TiNbMo2N4 (Cm)

The starting structure is that of TiN (Fm-3m), with 1/2 of the Ti replaced by Mo and 1/4 of the Ti replaced by Nb in one ordered arrangement.

How was it computed?
VASP relaxed the cell in PBEsol, with PBE PAW potentials (N, Ti_sv, Nb_sv, Mo_sv), a 520 eV cutoff, Gaussian smearing of 0.1 eV. A copy was also relaxed with the machine-learned potential MACE-MPA-0 and r2SCAN (VASP).

Computing times, on virtual CPUs of a shared server
Method | k-points | Work | Runs | Total CPU time
PBEsol (VASP) | 14×14×7 | 4 cells of 8 atoms, relaxed | 36 | 7.7 h
r2SCAN (VASP) | 14×14×7 | 2 cells of 8 atoms, relaxed | 14 | 12 h
MACE-MPA-0 | n/a | 4 cells of 8 atoms, relaxed, some with phonons and elastic constants | 142 | 2.3 min
This crystal was computed as one of a series. A total includes any relaxation, mostly from another method's geometry, and further runs for band edges, spin states, other properties or references, whose cells and meshes can differ.

A machine-learned potential finds that this structure, once disturbed, distorts and gains at least 38 meV per atom. The density of states is a broadened average over interpolated bands, and can be 20% or more from the value at the Fermi level itself. The k-mesh alone can make changes of about 3% in the density of states, so its trend here is hardly resolved.

What does the calculation predict?
Formation energy (eV/atom): PBEsol gives −0.988, MACE-MPA-0 gives −0.804
Volume per atom (Å³): PBEsol gives 9.93, MACE-MPA-0 gives 10.47, r2SCAN gives 10.17
Bulk modulus (GPa): MACE-MPA-0 gives 286
Density of states at E_F (states/eV per atom): PBEsol gives 0.45, r2SCAN gives 0.42

It has no band gap in PBEsol.

What is known of its stability?
At 0 K, MACE-MPA-0 finds no imaginary vibration in a supercell of 64 atoms.

Where are the atoms?
data_TiNbMo2N4
_symmetry_space_group_name_H-M 'Cm'
_symmetry_Int_Tables_number 8
_cell_length_a 10.298
_cell_length_b 2.946
_cell_length_c 5.372
_cell_angle_alpha 90
_cell_angle_beta 102.9
_cell_angle_gamma 90
loop_
_atom_site_label
_atom_site_fract_x
_atom_site_fract_y
_atom_site_fract_z
N1 0.8636 0 0.6437
N2 0.3819 0 0.1202
N3 0.1197 0 0.3796
N4 0.6372 0 0.8659
Ti1 0.2364 0 0.7309
Nb1 0.0168 0 0.9929
Mo1 0.4842 0 0.5151
Mo2 0.7602 0 0.2518